Magnetic moments of HoTiCo11 (Imm2)

The starting structure is Materials Project mp-1223958.

VASP relaxed the atoms and the lattice in PBE, with PBE PAW potentials (Ti_pv, Co, Ho_3), a 520 eV cutoff, Gaussian smearing of 0.1 eV and 6×6×6 k-points along the computed cell's own vectors. The spins are collinear and spin–orbit coupling is left out, so no moment has an orbital part. An atom's moment is the part within a sphere round it, so the atoms' moments needn't add up to the cell's. In a test, such moments on V to Ni lay typically 0.2 to 0.4 μB from measured ordered moments. In a test, a search of spin orders like the one below ended with antiparallel spins for three in four known antiferromagnets, and with parallel ones for seven in eight ferromagnets.

Computing times, on virtual CPUs of a shared server
Method | k-points | Work | Runs | Total CPU time
PBE (VASP) | 6×6×6 | 1 cell of 13 atoms, relaxed | 5 | 51 h
A total includes any relaxation, mostly from another method's geometry, and further runs for band edges, spin states, other properties or references, whose cells and meshes can differ.

The 4f electrons of Ho are frozen in the core, as in Ho³⁺, so no computed moment includes theirs. By Hund's rules the free ion has 10 μB, from spin and orbit together, and a crystal's field can lower that. The PBE formation energy is against the pure elements, each relaxed by the same method, and has no fitted corrections. In a test on known compounds, such values lay typically 0.05 eV per atom from measured enthalpies, and over 0.18 in one case of ten. It doesn't show whether the crystal is stable against other compounds.

Property | Method and value
Net spin moment of the 13-atom cell, without the 4f electrons of Ho | PBE gives 14.97 μB
Formation energy | PBE gives −0.141 eV/atom
Volume | PBE gives 12.40 Å³ per atom

In PBE the state given has antiparallel spins that don't cancel, and no gap or one of under 0.1 eV. Its spins started with sizes of 2.5 μB on Co. The crystal was first relaxed from a start with parallel spins, and two other patterns of signs were then tried at that geometry. The first state is the one given. The nearest other had antiparallel spins that cancel, and lay 121 meV per atom of Co above it. An order that wasn't tried may lie lower. The relaxation kept the symmetry of the atoms and their starting spins. Any distortions of under 0.02 Å were then averaged out.

The crystal is orthorhombic (Imm2). Its 13-atom cell in extended XYZ format, in Å:
13
Lattice="-2.3327 4.162 4.152 2.3327 -4.162 4.152 2.3327 4.162 -4.152" pbc="T T T"
Ti 0 0 5.232
Co 2.333 0 1.881
Co 0 4.162 2.319
Co 0 2.352 4.146
Co 2.333 1.81 -0.006
Co 1.157 2.059 2.095
Co 1.175 6.221 -2.057
Co 1.157 -2.059 2.095
Co 1.175 2.103 -2.057
Co 0 0 2.927
Co 2.333 -1.18 4.139
Co 2.333 1.18 4.139
Ho 0 0 0.058

Spin moments in μB, without the 4f electrons of Ho, in the same order of atoms:
PBE: −0.61 1.47 1.30 1.49 1.49 1.47 1.47 1.47 1.47 1.34 1.64 1.64 −0.36